Relaxed structures: SrLaPd2As2

In SrLaPd2As2, one Sr atom in 4 was replaced by Na, K or Ba. All runs used one cell of 24 atoms, in which the atoms and the lattice relaxed.

SrLaPd2As2 (P-3m1), relaxed in PBEsol (VASP):
{"group": "P-3m1", "cell": {"a": 4.307, "c": 8.36}, "sites": [["As", "2d", "1/3", "2/3", 0.2637], ["La", "1b", 0, 0, 0.5], ["Pd", "2d", "1/3", "2/3", 0.7441], ["Sr", "1a", 0, 0, 0]]}

Na substituting for Sr in SrLaPd2As2 (P-3m1), 1 in 4, relaxed in r2SCAN (VASP):
{"group": "P-3m1", "cell": {"a": 8.634, "c": 8.526}, "sites": [["As", "2d", "1/3", "2/3", 0.2621], ["As", "6i", 0.1665, 0.3329, 0.738], ["La", "1b", 0, 0, 0.5], ["La", "3f", 0, 0.5, 0.5], ["Na", "1a", 0, 0, 0], ["Pd", "2d", "1/3", "2/3", 0.7436], ["Pd", "6i", 0.1662, 0.3324, 0.2529], ["Sr", "3e", 0, 0.5, 0]]}

Na substituting for Sr in SrLaPd2As2 (P-3m1), 1 in 4, relaxed in PBEsol (VASP):
{"group": "P-3m1", "cell": {"a": 8.56, "c": 8.424}, "sites": [["As", "2d", "1/3", "2/3", 0.2645], ["As", "6i", 0.1665, 0.3329, 0.7359], ["La", "1b", 0, 0, 0.5], ["La", "3f", 0, 0.5, 0.5], ["Na", "1a", 0, 0, 0], ["Pd", "2d", "1/3", "2/3", 0.7442], ["Pd", "6i", 0.1663, 0.3325, 0.2525], ["Sr", "3e", 0, 0.5, 0]]}

K substituting for Sr in SrLaPd2As2 (P-3m1), 1 in 4, relaxed in r2SCAN (VASP):
{"group": "P-3m1", "cell": {"a": 8.652, "c": 8.625}, "sites": [["As", "2d", "1/3", "2/3", 0.7407], ["As", "6i", 0.1674, 0.3349, 0.2665], ["K", "1a", 0, 0, 0], ["La", "1b", 0, 0, 0.5], ["La", "3f", 0, 0.5, 0.5], ["Pd", "2d", "1/3", "2/3", 0.2577], ["Pd", "6i", 0.167, 0.3339, 0.7415], ["Sr", "3e", 0, 0.5, 0]]}

K substituting for Sr in SrLaPd2As2 (P-3m1), 1 in 4, relaxed in PBEsol (VASP):
{"group": "P-3m1", "cell": {"a": 8.576, "c": 8.524}, "sites": [["As", "2d", "1/3", "2/3", 0.2615], ["As", "6i", 0.1673, 0.3345, 0.7316], ["K", "1a", 0, 0, 0], ["La", "1b", 0, 0, 0.5], ["La", "3f", 0, 0.5, 0.5], ["Pd", "2d", "1/3", "2/3", 0.7433], ["Pd", "6i", 0.167, 0.3339, 0.2585], ["Sr", "3e", 0, 0.5, 0]]}

Ba substituting for Sr in SrLaPd2As2 (P-3m1), 1 in 4, relaxed in r2SCAN (VASP):
{"group": "P-3m1", "cell": {"a": 8.713, "c": 8.548}, "sites": [["As", "2d", "1/3", "2/3", 0.2578], ["As", "6i", 0.1679, 0.3358, 0.7333], ["Ba", "1a", 0, 0, 0], ["La", "1b", 0, 0, 0.5], ["La", "3f", 0, 0.5, 0.5], ["Pd", "2d", "1/3", "2/3", 0.7419], ["Pd", "6i", 0.1671, 0.3343, 0.2604], ["Sr", "3e", 0, 0.5, 0]]}

Ba substituting for Sr in SrLaPd2As2 (P-3m1), 1 in 4, relaxed in PBEsol (VASP):
{"group": "P-3m1", "cell": {"a": 8.63, "c": 8.438}, "sites": [["As", "2d", "1/3", "2/3", 0.2597], ["As", "6i", 0.1678, 0.3355, 0.7313], ["Ba", "1a", 0, 0, 0], ["La", "1b", 0, 0, 0.5], ["La", "3f", 0, 0.5, 0.5], ["Pd", "2d", "1/3", "2/3", 0.7432], ["Pd", "6i", 0.167, 0.3339, 0.2597], ["Sr", "3e", 0, 0.5, 0]]}
